Relaxed structures: Fe3Al4

In Fe3Al4, one Fe atom in 15 (9-fold site) was replaced by Cr, Zn or Os. All runs used one cell of 35 atoms, in which the atoms and the lattice relaxed.

Cr substituting for Fe (9-fold site) in Fe3Al4 (I4/mmm), 1 in 15, spin-polarized, relaxed in PBEsol (doubtful):
{"group": "I4", "cell": {"a": 6.628, "c": 19.781}, "sites": [["Al", "2a", 0, 0, 0.0352], ["Al", "2a", 0, 0, 0.1666], ["Al", "2a", 0, 0, 0.4529], ["Al", "2a", 0, 0, 0.7532], ["Al", "8c", 0.0993, 0.7015, 0.9475], ["Al", "8c", 0.0997, 0.7024, 0.6649], ["Al", "8c", 0.1012, 0.696, 0.5344], ["Al", "8c", 0.1016, 0.6962, 0.2506], ["Cr", "2a", 0, 0, 0.3199], ["Fe", "2a", 0, 0, 0.597], ["Fe", "2a", 0, 0, 0.8829], ["Fe", "8c", 0.0973, 0.7052, 0.3843], ["Fe", "8c", 0.1005, 0.7001, 0.1005], ["Fe", "8c", 0.1032, 0.6974, 0.816]]}

Zn substituting for Fe (9-fold site) in Fe3Al4 (I4/mmm), 1 in 15, spin-polarized, relaxed in PBEsol:
{"group": "I4", "cell": {"a": 6.689, "c": 19.615}, "sites": [["Al", "2a", 0, 0, 0.0337], ["Al", "2a", 0, 0, 0.1643], ["Al", "2a", 0, 0, 0.4492], ["Al", "2a", 0, 0, 0.7523], ["Al", "8c", 0.0997, 0.6993, 0.5338], ["Al", "8c", 0.1021, 0.6904, 0.2505], ["Al", "8c", 0.103, 0.7008, 0.9489], ["Al", "8c", 0.1036, 0.7014, 0.6653], ["Fe", "2a", 0, 0, 0.5997], ["Fe", "2a", 0, 0, 0.8843], ["Fe", "8c", 0.1, 0.6994, 0.0997], ["Fe", "8c", 0.1014, 0.693, 0.385], ["Fe", "8c", 0.1048, 0.6997, 0.8165], ["Zn", "2a", 0, 0, 0.318]]}

Os substituting for Fe (9-fold site) in Fe3Al4 (I4/mmm), 1 in 15, spin-polarized, relaxed in PBEsol:
{"group": "I4", "cell": {"a": 6.666, "c": 19.695}, "sites": [["Al", "2a", 0, 0, 0.0361], ["Al", "2a", 0, 0, 0.1687], ["Al", "2a", 0, 0, 0.4507], ["Al", "2a", 0, 0, 0.7532], ["Al", "8c", 0.1, 0.7028, 0.9486], ["Al", "8c", 0.1004, 0.6973, 0.5338], ["Al", "8c", 0.101, 0.7038, 0.6644], ["Al", "8c", 0.1025, 0.6884, 0.2499], ["Fe", "2a", 0, 0, 0.5971], ["Fe", "2a", 0, 0, 0.8835], ["Fe", "8c", 0.099, 0.6992, 0.3858], ["Fe", "8c", 0.1, 0.6999, 0.1006], ["Fe", "8c", 0.1055, 0.6992, 0.8166], ["Os", "2a", 0, 0, 0.3119]]}
